Monoclinic Y2In3AlN6 from first principles

Y2In3AlN6 was derived from Y2Sc3AlN6 (Cm; itself made from ScN by substitution) by replacing Sc by In.

How was it computed?
VASP relaxed the cell in r2SCAN, with PBE PAW potentials (N, Al, Y_sv, In_d), a 520 eV cutoff, Gaussian smearing of 0.02 eV. That geometry also served for the hybrid HSE06 (VASP). A copy was also relaxed with PBEsol (Quantum ESPRESSO).

Computing times, on virtual CPUs of a shared Intel Xeon server
Method | k-points | One run
r2SCAN (VASP) | 8×4×8 | not given
r2SCAN (GPAW) | 8×4×8 | 20 min on 8 CPUs
PBEsol (Quantum ESPRESSO) | 8×4×8 | not given
revTPSS (VASP) | 8×4×8 | not given
HSE06 (VASP) | 5×3×5 | not given
One run is the wall time to compute the 12-atom cell from scratch, at fixed geometry with those k-points, plus any analysis of its bands, orbitals and charges, which differs between methods.

Where are the atoms?
The crystal is monoclinic (Cm). Its primitive cell in fractional coordinates:
a, b, c = 3.347, 6.761, 7.219 Å; α, β, γ = 103.6°, 103.41°, 90°
N 0.1691 0.5826 0.3383
N 0.1739 0.0874 0.3478
N 0.837 0.9281 0.674
N 0.4938 0.7406 0.9876
N 0.8362 0.3712 0.6725
N 0.4875 0.2405 0.9749
Al 0.3383 0.1871 0.6767
In 0.9974 0.0081 0.9948
In 0.9952 0.4959 0.9905
In 0.3342 0.6858 0.6684
Y 0.6687 0.3327 0.3373
Y 0.6686 0.84 0.3372

What does the calculation predict?
Property | r2SCAN | HSE06 | PBEsol
Band gap (eV) | 0.93 | 1.41 | 0.59
Formation energy (eV/atom) | −0.780 | n/a | −0.686
Volume per atom (Å³) | 12.85 | n/a | 12.59
Harmonic-mean electron mass (m_e) | 0.121 | n/a | 0.103
Harmonic-mean hole mass (m_e) | 0.74 | n/a | 0.70

In r2SCAN the gap is indirect; the valence edge is mainly N p; the conduction edge is mainly In s and N s.

What is known of its stability?
At 0 K, the machine-learned potential PET-OMAD-S finds it unstable, with imaginary vibration at the zone centre (down to 96i cm⁻¹).